Relaxed structures: Hg7STe6

In Hg7STe6, every Hg atom was replaced by Zn or Cd. Each began in the structure of Hg7STe6, and the atoms and the lattice relaxed within its symmetry.

Hg7STe6 (I-4m2), relaxed in r2SCAN (VASP):
{"group": "I-4m2", "cell": {"a": 4.604, "c": 45.06}, "sites": [["Hg", "2b", 0, 0, 0.5], ["Hg", "4e", 0, 0, 0.0739], ["Hg", "4e", 0, 0, 0.2211], ["Hg", "4e", 0, 0, 0.3521], ["S", "2c", 0, 0.5, 0.25], ["Te", "4f", 0, 0.5, 0.1109], ["Te", "4f", 0, 0.5, 0.537], ["Te", "4f", 0, 0.5, 0.6846]]}

Hg7STe6 (I-4m2), relaxed in PBEsol (VASP):
{"group": "I-4m2", "cell": {"a": 4.562, "c": 44.66}, "sites": [["Hg", "2b", 0, 0, 0.5], ["Hg", "4e", 0, 0, 0.0739], ["Hg", "4e", 0, 0, 0.2211], ["Hg", "4e", 0, 0, 0.3522], ["S", "2c", 0, 0.5, 0.25], ["Te", "4f", 0, 0.5, 0.1108], ["Te", "4f", 0, 0.5, 0.5369], ["Te", "4f", 0, 0.5, 0.6845]]}

Zn7STe6 (I-4m2), relaxed in PBEsol (VASP):
{"group": "I-4m2", "cell": {"a": 4.23, "c": 41.583}, "sites": [["S", "2c", 0, 0.5, 0.25], ["Te", "4f", 0, 0.5, 0.1111], ["Te", "4f", 0, 0.5, 0.537], ["Te", "4f", 0, 0.5, 0.685], ["Zn", "2b", 0, 0, 0.5], ["Zn", "4e", 0, 0, 0.0741], ["Zn", "4e", 0, 0, 0.2219], ["Zn", "4e", 0, 0, 0.3518]]}

Cd7STe6 (I-4m2), relaxed in PBEsol (VASP):
{"group": "I-4m2", "cell": {"a": 4.537, "c": 44.509}, "sites": [["Cd", "2b", 0, 0, 0.5], ["Cd", "4e", 0, 0, 0.0741], ["Cd", "4e", 0, 0, 0.2218], ["Cd", "4e", 0, 0, 0.3519], ["S", "2c", 0, 0.5, 0.25], ["Te", "4f", 0, 0.5, 0.1111], ["Te", "4f", 0, 0.5, 0.537], ["Te", "4f", 0, 0.5, 0.685]]}

Cd7STe6 (I-4m2), held on the lattice of Hg7STe6, relaxed in r2SCAN (VASP):
{"group": "I-4m2", "cell": {"a": 4.604, "c": 45.06}, "sites": [["Cd", "2b", 0, 0, 0.5], ["Cd", "4e", 0, 0, 0.0741], ["Cd", "4e", 0, 0, 0.2218], ["Cd", "4e", 0, 0, 0.3518], ["S", "2c", 0, 0.5, 0.25], ["Te", "4f", 0, 0.5, 0.1112], ["Te", "4f", 0, 0.5, 0.5371], ["Te", "4f", 0, 0.5, 0.6851]]}

Cd7STe6 (I-4m2), held on the lattice of Hg7STe6, relaxed in PBEsol (VASP):
{"group": "I-4m2", "cell": {"a": 4.562, "c": 44.66}, "sites": [["Cd", "2b", 0, 0, 0.5], ["Cd", "4e", 0, 0, 0.0741], ["Cd", "4e", 0, 0, 0.2217], ["Cd", "4e", 0, 0, 0.3519], ["S", "2c", 0, 0.5, 0.25], ["Te", "4f", 0, 0.5, 0.1111], ["Te", "4f", 0, 0.5, 0.537], ["Te", "4f", 0, 0.5, 0.685]]}
